Computed properties of RbLiGeF6 (P312)

The starting structure is a calculated one from the Alexandria database (agm005074712).

Our DFT code relaxed the cell in r2SCAN, with our DFT code's soft PAW datasets, plane waves to 500 eV, Gaussian smearing of 0.02 eV. That geometry also served for the hybrid HSE06 (our DFT code). A copy was also relaxed with PBEsol (our DFT code) and the machine-learned potential PET-MAD-S 1.6.

Computing times, on virtual CPUs of a shared AMD EPYC server
Method | k-points | One run
r2SCAN (our DFT code) | 6×6×5 | 37 s on 1 CPU
PBEsol (our DFT code) | 6×6×5 | 23 s on 1 CPU
r2SCAN+D3(BJ) (our DFT code) | 6×6×5 | 30 s on 1 CPU
TASK (VASP) | 6×6×5 | not given
HSE06 (our DFT code) | 4×4×3 | 51 s on 1 CPU
DD-RSH-CAM (our DFT code) | 4×4×3 | 92 s on 1 CPU
HSE06+BSE (VASP) | 5×5×4 | not given
PET-MAD-S 1.6 | n/a | under 1 s on 1 CPU
One run is the wall time to compute the 9-atom cell from scratch, at fixed geometry with those k-points, plus any analysis of its bands, orbitals and charges, which differs between methods. One run of DD-RSH-CAM (our DFT code) leaves out the run for its permittivity. The time of a method with +BSE in its name includes its semilocal bands and screening, but not the run whose gap it borrows.

The crystal is trigonal (P312). Its primitive cell in POSCAR format:
RbLiGeF6
1.0
0 4.4442 2.5659
0 -4.4442 2.5659
6.0801 0 0
Li F Ge Rb
1 6 1 1
Direct
0.3333 0.6667 0.5
0.3922 0.0326 0.6702
0.9674 0.3596 0.6702
0.6404 0.6078 0.6702
0.9674 0.6078 0.3298
0.6404 0.0326 0.3298
0.3922 0.3596 0.3298
0.6667 0.3333 0.5
0 0 0

Rb has 6 F at 2.79 Å; Li has 6 F at 2.03 Å; Ge has 6 F at 1.81 Å.

Property | r2SCAN | HSE06 | PBEsol | PET-MAD-S 1.6
Band gap (eV) | 7.28 | 8.71 | 6.25 | n/a
Formation energy (eV/atom) | −2.973 | n/a | −2.775 | −2.994
Volume per atom (Å³) | 15.41 | n/a | 15.57 | 15.36
Mean static permittivity | 4.8 | n/a | 5.2 | n/a
Bulk modulus (GPa) | n/a | n/a | 28 | 31
Harmonic-mean electron mass (m_e) | 0.664 | n/a | 0.705 | n/a
Mean electronic permittivity | 1.87 | n/a | 1.94 | n/a
Shear modulus (GPa) | n/a | n/a | 13 | 15

In r2SCAN the valence edge is mainly F p. The hybrid DD-RSH-CAM in our DFT code disagrees on the band gap, giving 13.97 eV. TASK in the program VASP disagrees on the harmonic-mean electron mass, giving 1.027 m_e. Excitons were added by the Bethe-Salpeter equation (HSE06+BSE, in VASP), on PBEsol bands moved rigidly to the gap of HSE06. In tests, such excitons' binding energies lay up to 35% above those of published calculations. The ions are held still. In a polar crystal their screening weakens the real binding, at times severalfold if it is well under 1 eV. The equation's k-mesh and limited bands can put its refractive index 5% off, or 10% near the absorption edge. HSE06's gap is often 1 to 3 eV too narrow in a wide-gap crystal, and about 1 eV in a thin film, which puts the excitons too low by as much, and an index up to 15% too high. In HSE06+BSE, the lowest direct exciton's binding energy is 3.10 eV, the lowest bright exciton's energy is 6.54 eV and the mean refractive index at 589 nm is 1.44. The binding energy counts from the smallest direct gap, and that exciton is dark or weak.

At 0 K, r2SCAN finds no imaginary vibration at the zone centre.